Relaxed structures: TiSe

Films of TiSe with (11-20) faces were cut to different thicknesses. Each has the bulk's composition, and bare surfaces. The in-plane lattice was held at the bulk's, and all atoms relaxed.

The (11-20) surface of TiSe (P-6m2), 6.7 Å film, relaxed in r2SCAN:
8
Lattice="5.9205 0 0 0 3.3797 0 0 0 18.0555" pbc="T T F"
Se 0.979 1.69 6.195
Ti 2.668 0 6.994
Ti 0.146 0 8.154
Se 4.101 1.69 8.155
Ti 3.106 0 9.902
Se 1.141 1.69 9.901
Ti 5.628 0 11.061
Se 3.939 1.69 11.86

The (11-20) surface of TiSe (P-6m2), 6.7 Å film, relaxed in PBEsol:
8
Lattice="5.8349 0 0 0 3.3566 0 0 0 18.0555" pbc="T T F"
Se 0.949 1.678 6.24
Ti 2.663 0 6.982
Ti 0.137 0 8.151
Se 4.031 1.678 8.198
Ti 3.054 0 9.905
Se 1.114 1.678 9.858
Ti 5.581 0 11.074
Se 3.866 1.678 11.815

The (11-20) surface of TiSe (P-6m2), 8.4 Å film, relaxed in r2SCAN:
10
Lattice="5.9205 0 0 0 3.3797 0 0 0 19.7406" pbc="T T F"
Se 0.925 1.69 6.151
Ti 2.603 0 6.959
Ti 0.19 0 8.134
Se 4.085 1.69 8.136
Ti 3.047 0 9.87
Se 1.082 1.69 9.87
Ti 0.19 0 11.607
Se 4.085 1.69 11.604
Ti 2.603 0 12.782
Se 0.925 1.69 13.589

The (11-20) surface of TiSe (P-6m2), 8.4 Å film, relaxed in PBEsol:
10
Lattice="5.8349 0 0 0 3.3566 0 0 0 19.7406" pbc="T T F"
Se 0.891 1.678 6.238
Ti 2.608 0 6.969
Ti 0.165 0 8.167
Se 4.023 1.678 8.175
Ti 3.007 0 9.87
Se 1.069 1.678 9.87
Ti 0.165 0 11.574
Se 4.023 1.678 11.566
Ti 2.608 0 12.772
Se 0.891 1.678 13.502

The (11-20) surface of TiSe (P-6m2), 10.1 Å film, relaxed in r2SCAN:
12
Lattice="5.9205 0 0 0 3.3797 0 0 0 21.4258" pbc="T T F"
Se 0.911 1.69 6.16
Ti 2.607 0 6.938
Ti 0.163 0 8.126
Se 4.072 1.69 8.119
Ti 3.027 0 9.846
Se 1.061 1.69 9.88
Se 4.021 1.69 11.546
Ti 0.067 0 11.58
Ti 3.124 0 13.3
Se 1.112 1.69 13.307
Ti 5.567 0 14.488
Se 3.871 1.69 15.266

The (11-20) surface of TiSe (P-6m2), 10.1 Å film, relaxed in PBEsol:
12
Lattice="5.8349 0 0 0 3.3566 0 0 0 21.4258" pbc="T T F"
Se 0.876 1.678 6.244
Ti 2.602 0 6.959
Ti 0.141 0 8.171
Se 4.006 1.678 8.175
Ti 2.993 0 9.872
Se 1.051 1.678 9.882
Se 3.968 1.678 11.544
Ti 0.076 0 11.554
Ti 3.059 0 13.255
Se 1.089 1.678 13.251
Ti 5.519 0 14.467
Se 3.793 1.678 15.181

The (11-20) surface of TiSe (P-6m2), 11.8 Å film, relaxed in r2SCAN:
14
Lattice="5.9205 0 0 0 3.3797 0 0 0 23.111" pbc="T T F"
Se 0.898 1.69 6.146
Ti 2.59 0 6.935
Ti 0.142 0 8.106
Se 4.055 1.69 8.118
Ti 3.028 0 9.839
Se 1.055 1.69 9.855
Ti 0.071 0 11.555
Se 4.023 1.69 11.555
Ti 3.028 0 13.272
Se 1.055 1.69 13.256
Ti 0.142 0 15.005
Se 4.055 1.69 14.993
Ti 2.59 0 16.176
Se 0.898 1.69 16.965

The (11-20) surface of TiSe (P-6m2), 11.8 Å film, relaxed in PBEsol:
14
Lattice="5.8349 0 0 0 3.3566 0 0 0 23.111" pbc="T T F"
Se 0.864 1.678 6.24
Ti 2.586 0 6.962
Ti 0.124 0 8.157
Se 3.99 1.678 8.179
Ti 2.988 0 9.866
Se 1.041 1.678 9.874
Ti 0.077 0 11.555
Se 3.966 1.678 11.555
Ti 2.988 0 13.245
Se 1.041 1.678 13.237
Se 3.99 1.678 14.932
Ti 0.124 0 14.954
Ti 2.586 0 16.149
Se 0.864 1.678 16.871
